Relaxed structures: GeSn3O4

In GeSn3O4 at 2 GPa, every O atom was replaced by S or Se. Each began in the structure of GeSn3O4, and the atoms and the lattice relaxed at 2 GPa within its symmetry.

GeSn3S4 (Cm), at 2 GPa, relaxed in rev-vdW-DF2 (VASP):
{"group": "Cm", "cell": {"a": 5.704, "b": 5.654, "c": 11.619, "beta": 102.16}, "sites": [["Ge", "2a", 0.4914, 0, 0.767], ["S", "2a", 0.0293, 0.5, 0.9785], ["S", "2a", 0.045, 0.5, 0.4928], ["S", "2a", 0.4261, 0.5, 0.7745], ["S", "2a", 0.452, 0.5, 0.2818], ["Sn", "2a", 0.0413, 0, 0.0072], ["Sn", "2a", 0.0457, 0, 0.5181], ["Sn", "2a", 0.4691, 0, 0.2631]]}

GeSn3Se4 (Cm), at 2 GPa, relaxed in rev-vdW-DF2 (VASP):
{"group": "Cm", "cell": {"a": 5.881, "b": 5.862, "c": 11.769, "beta": 90.18}, "sites": [["Ge", "2a", 0.0269, 0.5, 0.2355], ["Se", "2a", 0.4763, 0.5, 0.2405], ["Se", "2a", 0.4932, 0.5, 0.7412], ["Se", "2a", 0.4942, 0, 0.4858], ["Se", "2a", 0.4988, 0, 0.0004], ["Sn", "2a", 0.0008, 0, 0.4857], ["Sn", "2a", 0.0036, 0.5, 0.7363], ["Sn", "2a", 0.0062, 0, 0.9917]]}
